Magnetic moments of Mg4Co7As6 (Im-3m)

The starting structure is that of Mg4Rh7As6 (Im-3m), with Rh replaced by Co.

VASP relaxed the atoms and the lattice in PBE, with PBE PAW potentials (Mg, Co, As), a 520 eV cutoff, Gaussian smearing of 0.1 eV and 5×5×5 k-points along the computed cell's own vectors. The spins are collinear and spin–orbit coupling is left out, so no moment has an orbital part. An atom's moment is the part within a sphere round it, so the atoms' moments needn't add up to the cell's.

Computing times, on virtual CPUs of a shared Intel Xeon server
Method | k-points | Work | Runs | Total CPU time
PBE (VASP) | 5×5×5 | 1 cell of 17 atoms, relaxed | 4 | 41 min
A total includes any relaxation, mostly from another method's geometry, and further runs for band edges, spin states, other properties or references, whose cells and meshes can differ.

The PBE formation energy is against the pure elements, each relaxed by the same method, and has no fitted corrections. In a test on known compounds, such values lay typically 0.05 eV per atom from measured enthalpies, and over 0.18 in one case of ten. It doesn't show whether the crystal is stable against other compounds.

The crystal is cubic, Im-3m (No. 229), with a = 7.771 Å. These and the sites are of the conventional cell, and the computed one has 17 atoms.

Element | Site | Position | Spin moment in PBE (μB)
Mg | 8c | 1/4, 1/4, 1/4 | 0.00
Co | 2a | 0, 0, 0 | 0.00
Co | 12d | 0, 1/4, 1/2 | 0.00
As | 12e | 0, 0, 0.3161 | 0.00

Property | Method and value
Net spin moment of the 17-atom cell | PBE gives 0.00 μB
Formation energy | PBE gives −0.382 eV/atom
Volume | PBE gives 13.80 Å³ per atom

In PBE the state given has no atom with a moment of 0.1 μB or more, and no gap or one of under 0.1 eV. Its spins started with sizes of 2.5 μB on Co. The crystal was first relaxed from a start with parallel spins, and two other patterns of signs were then tried at that geometry. Both ended with much the same moments as the first. An order that wasn't tried may lie lower. The relaxation kept the symmetry of the atoms and their starting spins. Any distortions of under 0.02 Å were then averaged out.